Relaxed structures: Hf2CN

Biaxial strain was applied to Hf2CN in the (11-20) plane. Positive strain is tensile. Indices refer to the conventional cell of the ordered crystal (R-3m). On the cubic axes of the simpler crystal in which C and N aren't told apart, (11-20) is of the type {110}. The atoms and the rest of the lattice relaxed, so that the only stress is the imposed one.

Hf2CN (R-3m), +1% biaxial strain in the (11-20) plane, relaxed in r2SCAN (VASP):
{"group": "C2/m", "cell": {"a": 5.658, "b": 3.218, "c": 5.664, "beta": 109.45}, "sites": [["C", "2a", 0, 0, 0], ["Hf", "4i", 0.2491, 0.5, 0.2453], ["N", "2d", 0, 0.5, 0.5]]}

Hf2CN (R-3m), +1% biaxial strain in the (11-20) plane, relaxed in PBEsol (VASP):
{"group": "C2/m", "cell": {"a": 5.631, "b": 3.202, "c": 5.63, "beta": 109.47}, "sites": [["C", "2a", 0, 0, 0], ["Hf", "4i", 0.2495, 0.5, 0.2464], ["N", "2d", 0, 0.5, 0.5]]}

Hf2CN (R-3m), +1% biaxial strain in the (11-20) plane, relaxed in PBE (CP2K):
{"group": "C2/m", "cell": {"a": 5.669, "b": 3.225, "c": 5.67, "beta": 109.47}, "sites": [["C", "2a", 0, 0, 0], ["Hf", "4i", 0.2492, 0.5, 0.2456], ["N", "2d", 0, 0.5, 0.5]]}

Hf2CN (R-3m), +2% biaxial strain in the (11-20) plane, relaxed in r2SCAN (VASP):
{"group": "C2/m", "cell": {"a": 5.714, "b": 3.203, "c": 5.72, "beta": 109.45}, "sites": [["C", "2a", 0, 0, 0], ["Hf", "4i", 0.2496, 0.5, 0.2447], ["N", "2d", 0, 0.5, 0.5]]}

Hf2CN (R-3m), +2% biaxial strain in the (11-20) plane, relaxed in PBEsol (VASP):
{"group": "C2/m", "cell": {"a": 5.686, "b": 3.186, "c": 5.686, "beta": 109.47}, "sites": [["C", "2a", 0, 0, 0], ["Hf", "4i", 0.25, 0, 0.7541], ["N", "2d", 0, 0.5, 0.5]]}

Hf2CN (R-3m), +2% biaxial strain in the (11-20) plane, relaxed in PBE (CP2K):
{"group": "C2/m", "cell": {"a": 5.725, "b": 3.21, "c": 5.726, "beta": 109.47}, "sites": [["C", "2a", 0, 0, 0], ["Hf", "4i", 0.2496, 0.5, 0.2451], ["N", "2d", 0, 0.5, 0.5]]}

Hf2CN (R-3m), +3% biaxial strain in the (11-20) plane, relaxed in r2SCAN (VASP):
{"group": "C2/m", "cell": {"a": 5.77, "b": 3.189, "c": 5.776, "beta": 109.45}, "sites": [["C", "2a", 0, 0, 0], ["Hf", "4i", 0.2498, 0, 0.7559], ["N", "2d", 0, 0.5, 0.5]]}

Hf2CN (R-3m), +3% biaxial strain in the (11-20) plane, relaxed in PBEsol (VASP):
{"group": "C2/m", "cell": {"a": 5.742, "b": 3.171, "c": 5.742, "beta": 109.47}, "sites": [["C", "2a", 0, 0, 0], ["Hf", "4i", 0.2493, 0, 0.7546], ["N", "2d", 0, 0.5, 0.5]]}

Hf2CN (R-3m), +3% biaxial strain in the (11-20) plane, relaxed in PBE (Quantum ESPRESSO):
{"group": "C2/m", "cell": {"a": 5.803, "b": 3.206, "c": 5.806, "beta": 109.46}, "sites": [["C", "2a", 0, 0, 0], ["Hf", "4i", 0.2496, 0, 0.7557], ["N", "2d", 0, 0.5, 0.5]]}

Hf2CN (R-3m), +3% biaxial strain in the (11-20) plane, other dimensions held, relaxed in r2SCAN (VASP):
{"group": "C2/m", "cell": {"a": 5.77, "b": 3.234, "c": 5.776, "beta": 109.45}, "sites": [["C", "2a", 0, 0, 0], ["Hf", "4i", 0.2496, 0.5, 0.244], ["N", "2d", 0, 0.5, 0.5]]}

Hf2CN (R-3m), +3% biaxial strain in the (11-20) plane, other dimensions held, relaxed in PBEsol (VASP):
{"group": "C2/m", "cell": {"a": 5.742, "b": 3.219, "c": 5.742, "beta": 109.47}, "sites": [["C", "2a", 0, 0, 0], ["Hf", "4i", 0.25, 0.5, 0.2453], ["N", "2d", 0, 0.5, 0.5]]}

Hf2CN (R-3m), +3% biaxial strain in the (11-20) plane, other dimensions held, relaxed in PBE (CP2K):
{"group": "C2/m", "cell": {"a": 5.782, "b": 3.241, "c": 5.783, "beta": 109.47}, "sites": [["C", "2a", 0, 0, 0], ["Hf", "4i", 0.2494, 0.5, 0.2444], ["N", "2d", 0, 0.5, 0.5]]}
